Magnetic moments of Eu2Ir6Rh6P7 (P-3)

The starting structure is that of Tb2Rh12P7 (P-3), with Tb replaced by Eu, and the Rh on one of its sites replaced by Ir.

Method
VASP relaxed the atoms and the lattice in PBE+U, with PBE PAW potentials (P, Rh_pv, Eu, Ir), a 520 eV cutoff, Gaussian smearing of 0.1 eV, U = 6 eV on Eu f and 3×3×7 k-points along the computed cell's own vectors. The spins are collinear and spin–orbit coupling is left out, so no moment has an orbital part. An atom's moment is the part within a sphere round it, so the atoms' moments needn't add up to the cell's. In a test, a search of spin orders like the one below ended with antiparallel spins for three in four known antiferromagnets, and with parallel ones for seven in eight ferromagnets.

Computing times, on virtual CPUs of a shared server
Method | k-points | Work | Runs | Total CPU time
PBE+U (VASP) | 3×3×7 | 1 cell of 21 atoms, relaxed | 3 | 13 h
A total includes any relaxation, mostly from another method's geometry, and further runs for band edges, spin states, other properties or references, whose cells and meshes can differ.

The PBE+U formation energy is against the pure elements, each relaxed by the same method, and has no fitted corrections. In a test on known compounds, such values lay typically 0.05 eV per atom from measured enthalpies, and over 0.18 in one case of ten. It doesn't show whether the crystal is stable against other compounds.

Structure
The crystal is trigonal, P-3 (No. 147), with a = 9.664 Å, c = 3.897 Å. These and the sites are of the conventional cell, and the computed one has 21 atoms.

Element | Site | Position | Spin moment in PBE+U (μB)
P | 1b | 0, 0, 1/2 | 0.00
P | 6g | 0.1170, 0.4055, 0.2461 | −0.01
Rh | 6g | 0.0608, 0.6179, 0.2513 | −0.01
Eu | 2d | 2/3, 1/3, 0.2512 | 6.68
Ir | 6g | 0.2589, 0.1092, 0.2440 | 0.00

Results
Property | Method and value
Net spin moment of the 21-atom cell | PBE+U gives 13.94 μB
Formation energy | PBE+U gives −0.707 eV/atom
Volume | PBE+U gives 15.01 Å³ per atom

In PBE+U the state given has parallel spins, and no gap or one of under 0.1 eV. Its spins started with sizes of 7 μB on Eu. The crystal was first relaxed from a start with parallel spins, and one other pattern of signs was then tried at that geometry. The first state is the one given. The other had antiparallel spins that cancel, and lay within 1 meV per atom of Eu of it, above or below. So small a difference leaves the true order open. The relaxation kept the symmetry of the atoms and their starting spins. Any distortions of under 0.02 Å were then averaged out.